Relaxed structures: In2SeS

Films of In2SeS with (100) faces were cut to different thicknesses. Each has the bulk's composition, and bare surfaces. Indices refer to the conventional cell of the ordered crystal (Pmn21). The in-plane lattice was held at the bulk's, and all atoms relaxed.

The (100) surface of In2SeS (Pmn21), 6.1 Å film, relaxed in PBEsol (VASP):
12
Lattice="10.8788 0 0 0 4.4369 0 0 0 17.0379" pbc="T T F"
Se 6.522 2.126 6.31
S 9.826 2.351 6.47
In 4.076 2.139 6.758
In 1.278 2.245 6.825
S 1.082 0.019 8.519
In 6.973 0.668 8.519
In 9.432 3.821 8.519
Se 4.343 4.391 8.519
In 1.278 2.245 10.213
In 4.076 2.139 10.28
S 9.826 2.351 10.568
Se 6.522 2.126 10.728
